Crystal record: Li2AlGa2As (P3m1)

This crystal was derived from Li2InGa2As (P3m1; itself made from LiGaGe by substitution) by replacing In by Al.

We optimised the atoms and lattice with plane-wave PBEsol in VASP, keeping the symmetry. For comparison we relaxed it with the machine-learned potential PET-OMAD-S.

Computing times, on virtual CPUs of a shared server
Method | k-points | One run
PBEsol (VASP) | 10×10×5 | 3.5 min on 1 CPU
PET-OMAD-S | n/a | under 1 s on 1 CPU
One run is the wall time to compute the 6-atom cell from scratch, at fixed geometry with those k-points, plus any analysis of its bands, orbitals and charges, which differs between methods.

The density of states is a broadened average over interpolated bands, and can be 20% or more from the value at the Fermi level itself.

The crystal is trigonal (P3m1). Its primitive cell in extended XYZ format, in Å:
6
Lattice="2.1278 -3.6855 0 -4.2556 0 0 0 0 -6.748" pbc="T T T"
Li 0 0 -1.479
Li 0 0 -5.242
Ga 0 -2.457 -2.888
Ga -2.128 -1.228 -6.513
As -2.128 -1.228 -3.857
Al 0 -2.457 -0.266

At 0 K, PET-OMAD-S finds no imaginary vibration in a supercell of 48 atoms.

Method | Formation energy (eV/atom) | Volume per atom (Å³) | Bulk modulus (GPa) | Density of states at E_F (states/eV per atom)
PBEsol | −0.258 | 17.64 | n/a | 0.21
PET-OMAD-S | −0.272 | 17.60 | 52 | n/a

It has no band gap in PBEsol.